Relaxed structures: AgAlS2

Biaxial strain was applied to AgAlS2 in the (100) plane. Positive strain is tensile. The atoms and the rest of the lattice relaxed, so that the only stress is the imposed one.

AgAlS2 (I-42d), relaxed in HSE06 (VASP):
{"group": "I-42d", "cell": {"a": 5.737, "c": 10.377}, "sites": [["Ag", "4a", 0, 0, 0], ["Al", "4b", 0, 0, 0.5], ["S", "8d", 0.2033, 0.75, 0.625]]}

AgAlS2 (I-42d), relaxed in AM05 (VASP):
{"group": "I-42d", "cell": {"a": 5.64, "c": 10.479}, "sites": [["Ag", "4a", 0, 0, 0], ["Al", "4b", 0, 0, 0.5], ["S", "8d", 0.2119, 0.75, 0.625]]}

AgAlS2 (I-42d), relaxed in BEEF-vdW (VASP):
{"group": "I-42d", "cell": {"a": 5.823, "c": 10.402}, "sites": [["Ag", "4a", 0, 0, 0], ["Al", "4b", 0, 0, 0.5], ["S", "8d", 0.2003, 0.75, 0.625]]}

AgAlS2 (I-42d), -2% biaxial strain in the (100) plane, relaxed in HSE06 (VASP):
{"group": "I2_12_12_1", "cell": {"a": 5.623, "b": 5.88, "c": 10.171}, "sites": [["Ag", "4c", 0, 0.25, 0.6211], ["Al", "4c", 0, 0.25, 0.1269], ["S", "4a", 0.2062, 0.5, 0.25], ["S", "4b", 0.25, 0.0481, 0]]}

AgAlS2 (I-42d), -2% biaxial strain in the (100) plane, relaxed in PBEsol (GPAW):
{"group": "I2_12_12_1", "cell": {"a": 5.519, "b": 5.787, "c": 10.252}, "sites": [["Ag", "4c", 0, 0.25, 0.6212], ["Al", "4c", 0, 0.25, 0.127], ["S", "4a", 0.2162, 0.5, 0.25], ["S", "4b", 0.25, 0.0393, 0]]}

AgAlS2 (I-42d), -2% biaxial strain in the (100) plane, relaxed in r2SCAN (VASP):
{"group": "I2_12_12_1", "cell": {"a": 5.608, "b": 5.874, "c": 10.133}, "sites": [["Ag", "4c", 0, 0.25, 0.6202], ["Al", "4c", 0, 0.25, 0.1272], ["S", "4a", 0.208, 0.5, 0.25], ["S", "4b", 0.25, 0.0474, 0]]}

AgAlS2 (I-42d), -2% biaxial strain in the (100) plane, relaxed in AM05 (VASP):
{"group": "I2_12_12_1", "cell": {"a": 5.527, "b": 5.789, "c": 10.269}, "sites": [["Ag", "4c", 0, 0.25, 0.6213], ["Al", "4c", 0, 0.25, 0.1269], ["S", "4a", 0.2148, 0.5, 0.25], ["S", "4b", 0.25, 0.04, 0]]}

AgAlS2 (I-42d), -2% biaxial strain in the (100) plane, relaxed in BEEF-vdW (VASP):
{"group": "I2_12_12_1", "cell": {"a": 5.707, "b": 5.969, "c": 10.194}, "sites": [["Ag", "4c", 0, 0.25, 0.6205], ["Al", "4c", 0, 0.25, 0.127], ["S", "4a", 0.2034, 0.5, 0.25], ["S", "4b", 0.25, 0.0514, 0]]}

AgAlS2 (I-42d), -2% biaxial strain in the (100) plane, relaxed in PBEsol+D3 (SIESTA):
{"group": "I2_12_12_1", "cell": {"a": 5.519, "b": 5.789, "c": 10.125}, "sites": [["Ag", "4c", 0, 0.25, 0.6216], ["Al", "4c", 0, 0.25, 0.127], ["S", "4a", 0.2171, 0.5, 0.25], ["S", "4b", 0.25, 0.0383, 0]]}

AgAlS2 (I-42d), -1% biaxial strain in the (100) plane, relaxed in HSE06 (VASP):
{"group": "I2_12_12_1", "cell": {"a": 5.681, "b": 5.808, "c": 10.275}, "sites": [["Ag", "4c", 0, 0.25, 0.6231], ["Al", "4c", 0, 0.25, 0.1259], ["S", "4a", 0.2047, 0.5, 0.25], ["S", "4b", 0.25, 0.0474, 0]]}

AgAlS2 (I-42d), -1% biaxial strain in the (100) plane, relaxed in PBEsol (GPAW):
{"group": "I2_12_12_1", "cell": {"a": 5.575, "b": 5.709, "c": 10.356}, "sites": [["Ag", "4c", 0, 0.25, 0.6232], ["Al", "4c", 0, 0.25, 0.126], ["S", "4a", 0.2145, 0.5, 0.25], ["S", "4b", 0.25, 0.0381, 0]]}

AgAlS2 (I-42d), -1% biaxial strain in the (100) plane, relaxed in r2SCAN (VASP):
{"group": "I2_12_12_1", "cell": {"a": 5.666, "b": 5.799, "c": 10.237}, "sites": [["Ag", "4c", 0, 0.25, 0.6227], ["Al", "4c", 0, 0.25, 0.126], ["S", "4a", 0.2063, 0.5, 0.25], ["S", "4b", 0.25, 0.0463, 0]]}

AgAlS2 (I-42d), -1% biaxial strain in the (100) plane, relaxed in AM05 (VASP):
{"group": "I2_12_12_1", "cell": {"a": 5.584, "b": 5.715, "c": 10.374}, "sites": [["Ag", "4c", 0, 0.25, 0.6233], ["Al", "4c", 0, 0.25, 0.1259], ["S", "4a", 0.2133, 0.5, 0.25], ["S", "4b", 0.25, 0.039, 0]]}

AgAlS2 (I-42d), -1% biaxial strain in the (100) plane, relaxed in BEEF-vdW (VASP):
{"group": "I2_12_12_1", "cell": {"a": 5.765, "b": 5.897, "c": 10.298}, "sites": [["Ag", "4c", 0, 0.25, 0.6229], ["Al", "4c", 0, 0.25, 0.126], ["S", "4a", 0.2018, 0.5, 0.25], ["S", "4b", 0.25, 0.0505, 0]]}

AgAlS2 (I-42d), -1% biaxial strain in the (100) plane, relaxed in PBEsol+D3 (SIESTA):
{"group": "I2_12_12_1", "cell": {"a": 5.575, "b": 5.711, "c": 10.228}, "sites": [["Ag", "4c", 0, 0.25, 0.6233], ["Al", "4c", 0, 0.25, 0.1259], ["S", "4a", 0.2156, 0.5, 0.25], ["S", "4b", 0.25, 0.037, 0]]}

AgAlS2 (I-42d), +1% biaxial strain in the (100) plane, relaxed in HSE06 (VASP):
{"group": "I2_12_12_1", "cell": {"a": 5.662, "b": 5.795, "c": 10.482}, "sites": [["Ag", "4c", 0, 0.25, 0.6233], ["Al", "4c", 0, 0.25, 0.1258], ["S", "4a", 0.2039, 0, 0.25], ["S", "4b", 0.25, 0.452, 0]]}

AgAlS2 (I-42d), +1% biaxial strain in the (100) plane, relaxed in PBEsol (GPAW):
{"group": "I2_12_12_1", "cell": {"a": 5.554, "b": 5.688, "c": 10.565}, "sites": [["Ag", "4c", 0, 0.25, 0.6234], ["Al", "4c", 0, 0.25, 0.1259], ["S", "4a", 0.214, 0, 0.25], ["S", "4b", 0.25, 0.4618, 0]]}

AgAlS2 (I-42d), +1% biaxial strain in the (100) plane, relaxed in r2SCAN (VASP):
{"group": "I2_12_12_1", "cell": {"a": 5.646, "b": 5.78, "c": 10.443}, "sites": [["Ag", "4c", 0, 0.25, 0.6229], ["Al", "4c", 0, 0.25, 0.1259], ["S", "4a", 0.2056, 0, 0.25], ["S", "4b", 0.25, 0.4533, 0]]}

AgAlS2 (I-42d), +1% biaxial strain in the (100) plane, relaxed in AM05 (VASP):
{"group": "I2_12_12_1", "cell": {"a": 5.565, "b": 5.696, "c": 10.584}, "sites": [["Ag", "4c", 0, 0.25, 0.6235], ["Al", "4c", 0, 0.25, 0.1258], ["S", "4a", 0.2127, 0, 0.25], ["S", "4b", 0.25, 0.4607, 0]]}

AgAlS2 (I-42d), +1% biaxial strain in the (100) plane, relaxed in BEEF-vdW (VASP):
{"group": "I2_12_12_1", "cell": {"a": 5.75, "b": 5.882, "c": 10.506}, "sites": [["Ag", "4c", 0, 0.25, 0.6231], ["Al", "4c", 0, 0.25, 0.1259], ["S", "4a", 0.2009, 0, 0.25], ["S", "4b", 0.25, 0.4489, 0]]}

AgAlS2 (I-42d), +1% biaxial strain in the (100) plane, relaxed in PBEsol+D3 (SIESTA):
{"group": "I2_12_12_1", "cell": {"a": 5.552, "b": 5.688, "c": 10.435}, "sites": [["Ag", "4c", 0, 0.25, 0.6235], ["Al", "4c", 0, 0.25, 0.1258], ["S", "4a", 0.2151, 0, 0.25], ["S", "4b", 0.25, 0.4629, 0]]}

AgAlS2 (I-42d), +2% biaxial strain in the (100) plane, relaxed in HSE06 (VASP):
{"group": "I2_12_12_1", "cell": {"a": 5.589, "b": 5.853, "c": 10.586}, "sites": [["Ag", "4c", 0, 0.25, 0.6218], ["Al", "4c", 0, 0.25, 0.1265], ["S", "4a", 0.2044, 0, 0.25], ["S", "4b", 0.25, 0.4509, 0]]}

AgAlS2 (I-42d), +2% biaxial strain in the (100) plane, relaxed in PBEsol (GPAW):
{"group": "I2_12_12_1", "cell": {"a": 5.476, "b": 5.744, "c": 10.67}, "sites": [["Ag", "4c", 0, 0.25, 0.6219], ["Al", "4c", 0, 0.25, 0.1266], ["S", "4a", 0.2149, 0, 0.25], ["S", "4b", 0.25, 0.4606, 0]]}

AgAlS2 (I-42d), +2% biaxial strain in the (100) plane, relaxed in r2SCAN (VASP):
{"group": "I2_12_12_1", "cell": {"a": 5.57, "b": 5.837, "c": 10.547}, "sites": [["Ag", "4c", 0, 0.25, 0.6208], ["Al", "4c", 0, 0.25, 0.1268], ["S", "4a", 0.2064, 0, 0.25], ["S", "4b", 0.25, 0.452, 0]]}

AgAlS2 (I-42d), +2% biaxial strain in the (100) plane, relaxed in AM05 (VASP):
{"group": "I2_12_12_1", "cell": {"a": 5.49, "b": 5.753, "c": 10.688}, "sites": [["Ag", "4c", 0, 0.25, 0.6222], ["Al", "4c", 0, 0.25, 0.1265], ["S", "4a", 0.2134, 0, 0.25], ["S", "4b", 0.25, 0.4596, 0]]}

AgAlS2 (I-42d), +2% biaxial strain in the (100) plane, relaxed in BEEF-vdW (VASP):
{"group": "I2_12_12_1", "cell": {"a": 5.676, "b": 5.94, "c": 10.61}, "sites": [["Ag", "4c", 0, 0.25, 0.6214], ["Al", "4c", 0, 0.25, 0.1267], ["S", "4a", 0.2015, 0, 0.25], ["S", "4b", 0.25, 0.4477, 0]]}

AgAlS2 (I-42d), +2% biaxial strain in the (100) plane, relaxed in PBEsol+D3 (SIESTA):
{"group": "I2_12_12_1", "cell": {"a": 5.47, "b": 5.744, "c": 10.538}, "sites": [["Ag", "4c", 0, 0.25, 0.6221], ["Al", "4c", 0, 0.25, 0.1266], ["S", "4a", 0.2161, 0, 0.25], ["S", "4b", 0.25, 0.4617, 0]]}

AgAlS2 (I-42d), +2% biaxial strain in the (100) plane, other dimensions held, relaxed in HSE06 (VASP):
{"group": "I2_12_12_1", "cell": {"a": 5.738, "b": 5.853, "c": 10.586}, "sites": [["Ag", "4c", 0, 0.25, 0.6237], ["Al", "4c", 0, 0.25, 0.1256], ["S", "4a", 0.2012, 0, 0.25], ["S", "4b", 0.25, 0.4498, 0]]}

AgAlS2 (I-42d), +2% biaxial strain in the (100) plane, other dimensions held, relaxed in PBEsol (GPAW):
{"group": "I2_12_12_1", "cell": {"a": 5.632, "b": 5.744, "c": 10.67}, "sites": [["Ag", "4c", 0, 0.25, 0.6238], ["Al", "4c", 0, 0.25, 0.1256], ["S", "4a", 0.212, 0, 0.25], ["S", "4b", 0.25, 0.4604, 0]]}

AgAlS2 (I-42d), +2% biaxial strain in the (100) plane, other dimensions held, relaxed in r2SCAN (VASP):
{"group": "I2_12_12_1", "cell": {"a": 5.723, "b": 5.837, "c": 10.547}, "sites": [["Ag", "4c", 0, 0.25, 0.6234], ["Al", "4c", 0, 0.25, 0.1257], ["S", "4a", 0.2031, 0, 0.25], ["S", "4b", 0.25, 0.4514, 0]]}

AgAlS2 (I-42d), +2% biaxial strain in the (100) plane, other dimensions held, relaxed in AM05 (VASP):
{"group": "I2_12_12_1", "cell": {"a": 5.64, "b": 5.753, "c": 10.688}, "sites": [["Ag", "4c", 0, 0.25, 0.6238], ["Al", "4c", 0, 0.25, 0.1256], ["S", "4a", 0.2106, 0, 0.25], ["S", "4b", 0.25, 0.4591, 0]]}

AgAlS2 (I-42d), +2% biaxial strain in the (100) plane, other dimensions held, relaxed in BEEF-vdW (VASP):
{"group": "I2_12_12_1", "cell": {"a": 5.824, "b": 5.94, "c": 10.61}, "sites": [["Ag", "4c", 0, 0.25, 0.6235], ["Al", "4c", 0, 0.25, 0.1257], ["S", "4a", 0.1982, 0, 0.25], ["S", "4b", 0.25, 0.4467, 0]]}

AgAlS2 (I-42d), +2% biaxial strain in the (100) plane, other dimensions held, relaxed in PBEsol+D3 (SIESTA):
{"group": "I2_12_12_1", "cell": {"a": 5.631, "b": 5.744, "c": 10.538}, "sites": [["Ag", "4c", 0, 0.25, 0.6238], ["Al", "4c", 0, 0.25, 0.1256], ["S", "4a", 0.2133, 0, 0.25], ["S", "4b", 0.25, 0.4616, 0]]}
